Relaxed structures: ZrH

Hydrostatic pressure was applied to ZrH. The atoms and the lattice relaxed at each pressure.

ZrH (P42/mmc), relaxed in PBE (VASP):
{"group": "P4_2/mmc", "cell": {"a": 3.23, "c": 5.025}, "sites": [["H", "2e", 0, 0, 0.25], ["Zr", "2c", 0, 0.5, 0]]}

ZrH (P42/mmc), at 3 GPa, relaxed in PBE (VASP):
{"group": "P4_2/mmc", "cell": {"a": 3.198, "c": 4.997}, "sites": [["H", "2e", 0, 0, 0.25], ["Zr", "2c", 0, 0.5, 0]]}

ZrH (P42/mmc), at 6 GPa, relaxed in PBE (VASP):
{"group": "P4_2/mmc", "cell": {"a": 3.17, "c": 4.971}, "sites": [["H", "2e", 0, 0, 0.25], ["Zr", "2c", 0, 0.5, 0]]}

ZrH (P42/mmc), at 12 GPa, relaxed in PBE (VASP):
{"group": "P4_2/mmc", "cell": {"a": 3.119, "c": 4.928}, "sites": [["H", "2e", 0, 0, 0.25], ["Zr", "2c", 0, 0.5, 0]]}
